Relaxed structures: CaPSe3

Films of CaPSe3 were cut with (100) or (110) faces. Each has the bulk's composition, and bare surfaces. The in-plane lattice was held at the bulk's, and all atoms relaxed.

CaPSe3 (P21/c), relaxed in PBEsol:
{"group": "P2_1/c", "cell": {"a": 6.817, "b": 7.446, "c": 11.447, "beta": 124.2}, "sites": [["Ca", "4e", 0.2164, 0.6136, 0.7533], ["P", "4e", 0.1294, 0.1082, 0.5648], ["Se", "4e", 0.1036, 0.6857, 0.4387], ["Se", "4e", 0.2775, 0.2076, 0.4484], ["Se", "4e", 0.3916, 0.5129, 0.2707]]}

The (100) surface of CaPSe3 (P21/c), 11.3 Å film, relaxed in PBEsol:
40
Lattice="11.4468 0 0 0 7.4459 0 0 0 23.0544" pbc="T T F"
Se 5.783 3.87 6.624
Se 0.06 7.299 6.624
Se 3.469 1.454 7.154
Se 9.192 2.268 7.154
P 1.54 0.733 7.928
P 7.263 2.99 7.928
Ca 11.043 4.577 7.956
Ca 5.32 6.592 7.956
Se 2.824 5.031 8.099
Se 8.547 6.138 8.099
Se 6.506 1.459 9.329
Se 0.783 2.264 9.329
P 7.752 4.557 9.421
P 2.029 6.612 9.421
Ca 9.617 0.892 9.838
Ca 3.894 2.831 9.838
Se 5.915 5.223 10.437
Se 0.191 5.946 10.437
Se 3.484 0.017 10.831
Se 9.208 3.706 10.831
Se 2.189 3.74 12.224
Se 7.913 7.429 12.224
Se 11.206 1.5 12.618
Se 5.482 2.223 12.618
Ca 7.503 4.615 13.217
Ca 1.78 6.554 13.217
P 9.368 0.834 13.633
P 3.645 2.889 13.633
Se 10.614 5.182 13.725
Se 4.891 5.986 13.725
Se 2.85 1.308 14.955
Se 8.573 2.415 14.955
Ca 6.077 0.854 15.099
Ca 0.354 2.869 15.099
P 4.134 4.456 15.127
P 9.857 6.713 15.127
Se 2.205 5.177 15.9
Se 7.928 5.991 15.9
Se 11.337 0.147 16.431
Se 5.614 3.576 16.431

The (110) surface of CaPSe3 (P21/c), 9.0 Å film, relaxed in PBEsol:
40
Lattice="11.4468 0.0001 0 -3.8321 9.3399 0 0 0 21.2512" pbc="T T F"
Se 6.278 2.7 5.958
Se 2.002 4.171 6.232
P 6.05 0.549 6.582
Se 10.706 1.272 6.722
Se 3.851 0.157 6.98
Se -1.195 5.292 7.715
Ca 8.43 2.947 7.888
Ca 4.128 3.063 7.857
P 0.72 4.239 7.95
Se 4.471 6.064 8.143
P 0.253 2.109 8.491
Ca 5.774 8.7 8.59
Se 6.948 0.357 8.677
Se 7.822 6.771 9.05
Se 2.187 1.155 9.178
Ca 0.372 7.522 9.252
P 6.047 5.646 9.578
Se 6.339 3.451 9.816
Se 1.682 4.874 9.856
Se 10.231 2.069 10.21
Se 5.048 0.464 11.041
Se -1.682 6.999 11.395
Se 5.108 8.422 11.436
P 5.4 6.227 11.673
Ca -0.372 4.351 11.999
Se 1.646 1.378 12.074
Se 3.625 5.102 12.202
Se 8.331 2.176 12.574
Ca 5.673 3.173 12.661
P 3.579 0.424 12.76
Se 6.976 5.809 13.109
P -0.72 7.634 13.301
Ca 7.319 8.81 13.395
Ca 3.016 8.926 13.364
Se 1.195 6.581 13.536
Se -0.019 2.376 14.271
Se 4.572 1.261 14.529
P 9.229 1.984 14.669
Se -2.001 7.701 15.019
Se 5.169 9.173 15.293
